Relaxed structures: Mo2C

Films of Mo2C with (10-10) faces were cut to different thicknesses. Each has the bulk's composition, and bare surfaces. The in-plane lattice was held at the bulk's, and all atoms relaxed.

The (10-10) surface of Mo2C (P-31m), 4.5 Å film, relaxed in r2SCAN:
9
Lattice="5.2157 0 0 0 4.7524 0 0 0 15.9925" pbc="T T F"
C 0 2.376 6.482
Mo 1.793 1.447 6.647
Mo 3.423 3.305 6.647
C 2.608 0 7.996
Mo 4.428 1.11 7.996
Mo 0.788 3.643 7.996
Mo 1.793 1.447 9.345
Mo 3.423 3.305 9.345
C 0 2.376 9.51

The (10-10) surface of Mo2C (P-31m), 4.5 Å film, relaxed in PBEsol:
9
Lattice="5.1834 0 0 0 4.7295 0 0 0 15.9925" pbc="T T F"
C 0 2.365 6.482
Mo 1.781 1.424 6.656
Mo 3.402 3.305 6.656
C 2.592 0 7.996
Mo 4.398 1.107 7.996
Mo 0.785 3.623 7.996
Mo 1.781 1.424 9.336
Mo 3.402 3.305 9.336
C 0 2.365 9.51

The (10-10) surface of Mo2C (P-31m), 9.0 Å film, relaxed in r2SCAN:
18
Lattice="5.2157 0 0 0 4.7524 0 0 0 20.4812" pbc="T T F"
C 0 2.376 6.441
Mo 1.764 1.454 6.632
Mo 3.452 3.298 6.632
C 2.608 0 7.881
Mo 4.437 1.14 8.031
Mo 0.779 3.612 8.031
Mo 1.759 1.144 9.504
C 0 2.376 9.508
Mo 3.457 3.608 9.504
Mo 4.367 1.144 10.977
C 2.608 2.376 10.973
Mo 0.849 3.608 10.977
Mo 1.829 1.14 12.45
Mo 3.386 3.612 12.45
C 0 0 12.6
Mo 4.372 1.454 13.849
Mo 0.844 3.298 13.849
C 2.608 2.376 14.04

The (10-10) surface of Mo2C (P-31m), 9.0 Å film, relaxed in PBEsol:
18
Lattice="5.1834 0 0 0 4.7295 0 0 0 20.4812" pbc="T T F"
C 0 2.365 6.448
Mo 1.75 1.427 6.652
Mo 3.433 3.302 6.652
C 2.592 0 7.912
Mo 4.402 1.14 8.033
Mo 0.782 3.59 8.033
Mo 1.747 1.152 9.501
C 0 2.365 9.507
Mo 3.436 3.578 9.501
Mo 4.339 1.152 10.981
C 2.592 2.365 10.974
Mo 0.845 3.578 10.981
Mo 1.81 1.14 12.448
Mo 3.373 3.59 12.448
C 0 0 12.569
Mo 4.342 1.427 13.829
Mo 0.841 3.302 13.829
C 2.592 2.365 14.033

The (10-10) surface of Mo2C (P-31m), 13.5 Å film, relaxed in r2SCAN:
27
Lattice="5.2157 0 0 0 4.7524 0 0 0 24.9699" pbc="T T F"
C 0 2.376 6.448
Mo 1.759 1.449 6.612
Mo 3.457 3.303 6.612
C 2.608 0 7.854
Mo 4.42 1.136 8.022
Mo 0.796 3.617 8.022
Mo 1.771 1.169 9.456
C 0 2.376 9.494
Mo 3.445 3.583 9.456
Mo 4.327 1.157 10.947
Mo 0.888 3.595 10.947
C 2.608 2.376 10.983
C 0 0 12.485
Mo 1.77 1.159 12.485
Mo 3.446 3.593 12.485
Mo 4.327 1.157 14.023
C 2.608 2.376 13.986
Mo 0.888 3.595 14.023
Mo 1.771 1.169 15.514
C 0 2.376 15.476
Mo 3.445 3.583 15.514
Mo 4.42 1.136 16.948
Mo 0.796 3.617 16.948
C 2.608 0 17.116
Mo 1.759 1.449 18.358
Mo 3.457 3.303 18.358
C 0 2.376 18.522

The (10-10) surface of Mo2C (P-31m), 13.5 Å film, relaxed in PBEsol:
27
Lattice="5.1834 0 0 0 4.7295 0 0 0 24.9699" pbc="T T F"
C 0 2.365 6.478
Mo 1.747 1.42 6.653
Mo 3.436 3.31 6.653
C 2.592 0 7.906
Mo 4.389 1.132 8.04
Mo 0.795 3.598 8.04
Mo 1.753 1.169 9.478
C 0 2.365 9.507
Mo 3.43 3.561 9.478
Mo 4.307 1.156 10.961
C 2.592 2.365 10.992
Mo 0.877 3.573 10.961
C 0 0 12.485
Mo 1.749 1.163 12.485
Mo 3.434 3.566 12.485
Mo 4.307 1.156 14.009
C 2.592 2.365 13.978
Mo 0.877 3.573 14.009
Mo 1.753 1.169 15.492
C 0 2.365 15.463
Mo 3.43 3.561 15.492
Mo 4.389 1.132 16.93
Mo 0.795 3.598 16.93
C 2.592 0 17.064
Mo 1.747 1.42 18.317
Mo 3.436 3.31 18.317
C 0 2.365 18.492

The (10-10) surface of Mo2C (P-31m), 18.0 Å film, relaxed in r2SCAN:
36
Lattice="5.2157 0 0 0 4.7524 0 0 0 29.4586" pbc="T T F"
C 0 2.376 6.442
Mo 1.76 1.449 6.601
Mo 3.456 3.303 6.601
C 2.608 0 7.842
Mo 4.419 1.135 8.011
Mo 0.797 3.617 8.011
Mo 1.773 1.172 9.44
Mo 3.443 3.58 9.44
C 0 2.376 9.484
Mo 4.326 1.163 10.943
Mo 0.889 3.59 10.943
C 2.608 2.376 10.973
C 0 0 12.47
Mo 1.758 1.165 12.478
Mo 3.457 3.587 12.478
Mo 4.341 1.175 13.982
C 2.608 2.376 13.98
Mo 0.875 3.578 13.982
Mo 1.733 1.175 15.476
C 0 2.376 15.478
Mo 3.483 3.578 15.476
C 2.608 0 16.988
Mo 4.366 1.165 16.981
Mo 0.85 3.587 16.981
Mo 1.718 1.163 18.516
C 0 2.376 18.486
Mo 3.497 3.59 18.516
Mo 4.38 1.172 20.018
C 2.608 2.376 19.974
Mo 0.835 3.58 20.018
Mo 1.811 1.135 21.448
Mo 3.405 3.617 21.448
C 0 0 21.617
Mo 4.368 1.449 22.858
Mo 0.848 3.303 22.858
C 2.608 2.376 23.017

The (10-10) surface of Mo2C (P-31m), 18.0 Å film, relaxed in PBEsol:
36
Lattice="5.1834 0 0 0 4.7295 0 0 0 29.4586" pbc="T T F"
C 0 2.365 6.482
Mo 1.748 1.421 6.655
Mo 3.436 3.308 6.655
C 2.592 0 7.906
Mo 4.388 1.133 8.042
Mo 0.795 3.597 8.042
Mo 1.755 1.171 9.476
C 0 2.365 9.513
Mo 3.428 3.558 9.476
Mo 4.306 1.161 10.971
C 2.592 2.365 10.995
Mo 0.878 3.569 10.971
C 0 0 12.486
Mo 1.74 1.167 12.49
Mo 3.444 3.563 12.49
Mo 4.315 1.171 13.988
C 2.592 2.365 13.984
Mo 0.868 3.558 13.988
Mo 1.723 1.171 15.471
C 0 2.365 15.475
Mo 3.46 3.558 15.471
C 2.592 0 16.972
Mo 4.331 1.167 16.968
Mo 0.852 3.563 16.968
Mo 1.714 1.161 18.488
C 0 2.365 18.463
Mo 3.469 3.569 18.488
C 2.592 2.365 19.946
Mo 4.347 1.171 19.982
Mo 0.836 3.558 19.982
Mo 1.796 1.133 21.416
Mo 3.387 3.597 21.416
C 0 0 21.552
Mo 4.34 1.421 22.804
Mo 0.844 3.308 22.804
C 2.592 2.365 22.977
